Relaxed structures: Bi

The outermost plane of Bi on both faces of a (11-20) film of Bi was replaced by Ge, As or Sn. The film has 8 atoms in its cell. They relaxed, at the in-plane lattice that an earlier step gave it.

A (11-20) film of Bi, about 9 Å thick, relaxed in PBE (GPAW):
8
Lattice="6.6552 0.0038 0 -0.349 4.8142 0 0 0 19.8747" pbc="T T F"
Bi 5.126 0.112 6.586
Bi 1.181 4.706 6.586
Bi 1.612 2.255 8.535
Bi 4.694 2.563 8.535
Bi 1.541 0.154 11.339
Bi 4.765 4.664 11.339
Bi 4.683 2.301 13.289
Bi 1.624 2.517 13.289

A (11-20) film of Bi, about 9 Å thick, with Ge for the outermost Bi, relaxed in PBE (GPAW):
8
Lattice="6.6552 0.0038 0 -0.349 4.8142 0 0 0 19.7019" pbc="T T F"
Ge 5.532 0.545 6.869
Ge 0.774 4.273 6.869
Bi 1.599 1.803 8.405
Bi 4.707 3.015 8.405
Bi 1.554 0.606 11.296
Bi 4.752 4.212 11.296
Ge 4.276 1.867 12.833
Ge 2.03 2.951 12.833

A (11-20) film of Bi, about 9 Å thick, with As for the outermost Bi, relaxed in PBE (GPAW):
8
Lattice="6.6552 0.0038 0 -0.349 4.8142 0 0 0 19.7019" pbc="T T F"
As 1.185 0.004 6.967
As 5.121 4.814 6.967
Bi 1.636 2.341 8.538
Bi 4.671 2.477 8.538
Bi 1.517 0.068 11.164
Bi 4.789 4.75 11.164
As 1.968 2.405 12.735
As 4.338 2.413 12.735

A (11-20) film of Bi, about 9 Å thick, with Sn for the outermost Bi, relaxed in PBE (GPAW):
8
Lattice="6.6552 0.0038 0 -0.349 4.8142 0 0 0 19.7019" pbc="T T F"
Sn 5.125 0.311 6.556
Sn 1.181 4.507 6.556
Bi 1.601 2.032 8.442
Bi 4.705 2.786 8.442
Bi 1.552 0.377 11.26
Bi 4.754 4.441 11.26
Sn 4.683 2.101 13.146
Sn 1.623 2.717 13.146
